Relaxed structures: CdHgTe2

In CdHgTe2, every Hg atom was replaced by Mg, Zn or Pb. Each began in the structure of CdHgTe2, and the atoms and the lattice relaxed within its symmetry.

CdHgTe2 (P3m1), relaxed in revPBE (SIESTA):
{"group": "P3m1", "cell": {"a": 4.739, "c": 7.765}, "sites": [["Cd", "1b", "1/3", "2/3", 0.4998], ["Hg", "1c", "2/3", "1/3", 0.0006], ["Te", "1b", "1/3", "2/3", 0.1243], ["Te", "1c", "2/3", "1/3", 0.6253]]}

CdMgTe2 (P3m1), relaxed in revPBE (SIESTA):
{"group": "P3m1", "cell": {"a": 4.709, "c": 7.663}, "sites": [["Cd", "1b", "1/3", "2/3", 0.4989], ["Mg", "1c", "2/3", "1/3", 0.0026], ["Te", "1b", "1/3", "2/3", 0.1199], ["Te", "1c", "2/3", "1/3", 0.6286]]}

CdZnTe2 (P3m1), relaxed in revPBE (SIESTA):
{"group": "P3m1", "cell": {"a": 4.592, "c": 7.54}, "sites": [["Cd", "1b", "1/3", "2/3", 0.4961], ["Te", "1b", "1/3", "2/3", 0.1123], ["Te", "1c", "2/3", "1/3", 0.6396], ["Zn", "1c", "2/3", "1/3", 0.0021]]}

CdPbTe2 (P3m1), unstable to distortion according to a learned potential, relaxed in PBEsol (Quantum ESPRESSO):
{"group": "P3m1", "cell": {"a": 4.586, "c": 8.678}, "sites": [["Cd", "1b", "1/3", "2/3", 0.4955], ["Pb", "1c", "2/3", "1/3", 0.9895], ["Te", "1b", "1/3", "2/3", 0.1642], ["Te", "1c", "2/3", "1/3", 0.6008]]}

CdPbTe2 (P3m1), unstable to distortion according to a learned potential, relaxed in revPBE (SIESTA):
{"group": "P3m1", "cell": {"a": 4.767, "c": 8.876}, "sites": [["Cd", "1b", "1/3", "2/3", 0.4977], ["Pb", "1c", "2/3", "1/3", 0.9913], ["Te", "1b", "1/3", "2/3", 0.1602], ["Te", "1c", "2/3", "1/3", 0.6008]]}

CdPbTe2 (P3m1), held on the lattice of CdHgTe2, relaxed in r2SCAN (VASP):
{"group": "P3m1", "cell": {"a": 4.64, "c": 7.606}, "sites": [["Cd", "1b", "1/3", "2/3", 0.5171], ["Pb", "1c", "2/3", "1/3", 0.99], ["Te", "1b", "1/3", "2/3", 0.1559], ["Te", "1c", "2/3", "1/3", 0.5869]]}

CdPbTe2 (P3m1), held on the lattice of CdHgTe2, relaxed in PBEsol (Quantum ESPRESSO):
{"group": "P3m1", "cell": {"a": 4.603, "c": 7.542}, "sites": [["Cd", "1b", "1/3", "2/3", 0.5178], ["Pb", "1c", "2/3", "1/3", 0.9895], ["Te", "1b", "1/3", "2/3", 0.1558], ["Te", "1c", "2/3", "1/3", 0.5869]]}

CdPbTe2 (P3m1), held on the lattice of CdHgTe2, relaxed in PBE (VASP):
{"group": "P3m1", "cell": {"a": 4.691, "c": 7.687}, "sites": [["Cd", "1b", "1/3", "2/3", 0.5151], ["Pb", "1c", "2/3", "1/3", 0.991], ["Te", "1b", "1/3", "2/3", 0.1546], ["Te", "1c", "2/3", "1/3", 0.5893]]}

CdPbTe2 (P3m1), held on the lattice of CdHgTe2, relaxed in revPBE (SIESTA):
{"group": "P3m1", "cell": {"a": 4.739, "c": 7.765}, "sites": [["Cd", "1b", "1/3", "2/3", 0.5138], ["Pb", "1c", "2/3", "1/3", 0.9914], ["Te", "1b", "1/3", "2/3", 0.1542], ["Te", "1c", "2/3", "1/3", 0.5905]]}
